Relaxed structures: FeSi

In FeSi, every Fe atom was replaced by Ru or Os. Each began in the structure of FeSi, and the atoms and the lattice relaxed within its symmetry.

OsSi (P213), relaxed in r2SCAN (VASP):
{"group": "P2_13", "cell": {"a": 4.765}, "sites": [["Os", "4a", 0.1234, 0.1234, 0.1234], ["Si", "4a", 0.1645, 0.3355, 0.6645]]}

RuSi (P213), held on the lattice of FeSi, relaxed in r2SCAN (VASP):
{"group": "P2_13", "cell": {"a": 4.405}, "sites": [["Ru", "4a", 0.142, 0.142, 0.142], ["Si", "4a", 0.1569, 0.3431, 0.6569]]}
